Relaxed structures: AuAg14Bi

One point defect at a time was put into AuAg14Bi: Ag vacancy (site 1 of 7); Ag vacancy (site 5 of 7); Bi-on-Ag antisite (site 5 of 7). The perfect cell has 32 atoms. Its lattice was held, and the atoms relaxed.

A neutral Ag vacancy (site 1 of 7) in AuAg14Bi (Amm2), 32-atom cell, relaxed in r2SCAN:
{"group": "Pmm2", "cell": {"a": 5.922, "b": 9.578, "c": 10.22}, "sites": [["Ag", "1a", 0, 0, 0.4933], ["Ag", "1c", 0.5, 0, 0.4954], ["Ag", "1c", 0.5, 0, 0.9932], ["Ag", "2e", 0.2452, 0, 0.2448], ["Ag", "2e", 0.2521, 0, 0.7472], ["Ag", "2f", 0.2474, 0.5, 0.9161], ["Ag", "2f", 0.2515, 0.5, 0.4156], ["Ag", "2g", 0, 0.2342, 0.8353], ["Ag", "2g", 0, 0.2506, 0.3269], ["Ag", "2h", 0.5, 0.2397, 0.3305], ["Ag", "2h", 0.5, 0.2497, 0.83], ["Ag", "4i", 0.2415, 0.2351, 0.0753], ["Ag", "4i", 0.254, 0.2409, 0.577], ["Au", "1b", 0, 0.5, 0.1623], ["Au", "1d", 0.5, 0.5, 0.6656], ["Bi", "1b", 0, 0.5, 0.6657], ["Bi", "1d", 0.5, 0.5, 0.1661]]}

A neutral Ag vacancy (site 1 of 7) in AuAg14Bi (Amm2), 32-atom cell, relaxed in PBEsol:
{"group": "Pmm2", "cell": {"a": 5.847, "b": 9.447, "c": 10.093}, "sites": [["Ag", "1a", 0, 0, 0.4936], ["Ag", "1c", 0.5, 0, 0.4956], ["Ag", "1c", 0.5, 0, 0.9937], ["Ag", "2e", 0.2461, 0, 0.2452], ["Ag", "2e", 0.252, 0, 0.7476], ["Ag", "2f", 0.2474, 0.5, 0.9151], ["Ag", "2f", 0.2516, 0.5, 0.4147], ["Ag", "2g", 0, 0.2357, 0.835], ["Ag", "2g", 0, 0.2513, 0.3274], ["Ag", "2h", 0.5, 0.2409, 0.3307], ["Ag", "2h", 0.5, 0.2506, 0.83], ["Ag", "4i", 0.2424, 0.2363, 0.0759], ["Ag", "4i", 0.2536, 0.2416, 0.5776], ["Au", "1b", 0, 0.5, 0.1616], ["Au", "1d", 0.5, 0.5, 0.6641], ["Bi", "1b", 0, 0.5, 0.6652], ["Bi", "1d", 0.5, 0.5, 0.1645]]}

A neutral Ag vacancy (site 5 of 7) in AuAg14Bi (Amm2), 32-atom cell, relaxed in r2SCAN:
31
Lattice="0 -5.9216 0 9.5777 0 0 0 0 10.2204" pbc="T T T"
Ag 2.306 -4.471 0.767
Ag 7.271 -4.471 0.767
Ag 2.298 -1.452 0.774
Ag 7.28 -1.452 0.774
Bi 4.789 -2.961 1.692
Au 4.789 0.001 1.676
Ag 0 -4.459 2.51
Ag 0 -1.47 2.515
Ag 2.391 -5.919 3.365
Ag 7.186 -5.919 3.365
Ag 2.298 -2.964 3.404
Ag 7.279 -2.964 3.404
Ag 4.789 -4.432 4.243
Ag 4.789 -1.482 4.244
Ag 0 -2.977 5.08
Ag 0 -0.001 5.064
Ag 2.272 -4.414 5.928
Ag 7.305 -4.414 5.928
Ag 2.297 -1.51 5.913
Ag 7.28 -1.51 5.913
Bi 4.789 -5.913 6.797
Au 4.789 -2.953 6.786
Ag 0 -1.534 7.628
Ag 2.247 -5.89 8.475
Ag 7.331 -5.89 8.475
Ag 2.378 -2.962 8.467
Ag 7.2 -2.962 8.467
Ag 4.789 -4.445 9.345
Ag 4.789 -1.458 9.355
Ag 0 -2.987 10.13
Ag 0 -0.007 10.162

A neutral Ag vacancy (site 5 of 7) in AuAg14Bi (Amm2), 32-atom cell, relaxed in PBEsol:
31
Lattice="0 -5.8468 0 9.4473 0 0 0 0 10.0934" pbc="T T T"
Ag 2.283 -4.41 0.766
Ag 7.165 -4.41 0.766
Ag 2.276 -1.436 0.771
Ag 7.172 -1.436 0.771
Au 4.724 -5.845 1.646
Bi 4.724 -2.922 1.661
Ag 0 -4.401 2.482
Ag 0 -1.453 2.485
Ag 2.367 -5.845 3.326
Ag 7.08 -5.845 3.326
Ag 2.278 -2.928 3.36
Ag 7.169 -2.928 3.36
Ag 4.724 -4.376 4.183
Ag 4.724 -1.468 4.184
Ag 0 -2.936 5.015
Ag 0 -0.002 5
Ag 2.276 -1.488 5.842
Ag 7.171 -1.488 5.842
Ag 2.248 -4.361 5.86
Ag 7.199 -4.361 5.86
Bi 4.724 -5.84 6.704
Au 4.724 -2.92 6.692
Ag 0 -1.508 7.535
Ag 2.231 -5.817 8.372
Ag 7.216 -5.817 8.372
Ag 2.353 -2.922 8.364
Ag 7.094 -2.922 8.364
Ag 4.724 -4.39 9.221
Ag 4.724 -1.441 9.23
Ag 0 -2.944 10.008
Ag 0 -0.006 10.037

A neutral Bi-on-Ag antisite (site 5 of 7) in AuAg14Bi (Amm2), 32-atom cell, relaxed in r2SCAN:
32
Lattice="0 -5.9216 0 9.5777 0 0 0 0 10.2204" pbc="T T T"
Ag 0 -2.925 0.038
Ag 0 -0.036 0.047
Ag 2.314 -4.467 0.797
Ag 7.264 -4.467 0.797
Ag 2.334 -1.457 0.812
Ag 7.244 -1.457 0.812
Bi 4.789 -2.966 1.688
Au 4.789 -0.006 1.672
Ag 0 -4.451 2.522
Ag 0 -1.466 2.517
Ag 2.408 -5.919 3.343
Ag 7.17 -5.919 3.343
Ag 2.314 -2.95 3.369
Ag 7.264 -2.95 3.369
Ag 4.789 -4.433 4.217
Ag 4.789 -1.485 4.231
Ag 0 -2.929 4.992
Ag 0 -0.027 4.971
Ag 2.367 -4.407 5.813
Ag 7.211 -4.407 5.813
Ag 2.306 -1.503 5.887
Ag 7.272 -1.503 5.887
Bi 4.789 -5.907 6.78
Au 4.789 -2.942 6.764
Bi 0 -4.446 7.626
Ag 0 -1.499 7.664
Ag 2.47 -2.937 8.504
Ag 7.107 -2.937 8.504
Ag 2.376 -0.045 8.552
Ag 7.202 -0.045 8.552
Ag 4.789 -4.463 9.361
Ag 4.789 -1.47 9.359

A neutral Bi-on-Ag antisite (site 5 of 7) in AuAg14Bi (Amm2), 32-atom cell, relaxed in PBEsol:
32
Lattice="0 -5.8468 0 9.4473 0 0 0 0 10.0934" pbc="T T T"
Ag 0 -2.886 0.035
Ag 0 -0.028 0.042
Ag 2.286 -4.406 0.786
Ag 7.161 -4.406 0.786
Ag 2.306 -1.439 0.804
Ag 7.141 -1.439 0.804
Au 4.724 -0.007 1.642
Bi 4.724 -2.933 1.654
Ag 0 -4.394 2.495
Ag 0 -1.447 2.492
Ag 2.29 -2.915 3.329
Ag 7.157 -2.915 3.329
Ag 2.38 0 3.305
Ag 7.067 0 3.305
Ag 4.724 -4.382 4.156
Ag 4.724 -1.473 4.171
Ag 0 -2.896 4.938
Ag 0 -0.02 4.919
Ag 2.339 -4.357 5.755
Ag 7.109 -4.357 5.755
Ag 2.276 -1.483 5.823
Ag 7.172 -1.483 5.823
Bi 4.724 -5.846 6.689
Au 4.724 -2.914 6.671
Bi 0 -4.374 7.539
Ag 0 -1.469 7.57
Ag 2.437 -2.902 8.395
Ag 7.01 -2.902 8.395
Ag 2.345 -0.038 8.437
Ag 7.102 -0.038 8.437
Ag 4.724 -4.407 9.233
Ag 4.724 -1.452 9.239
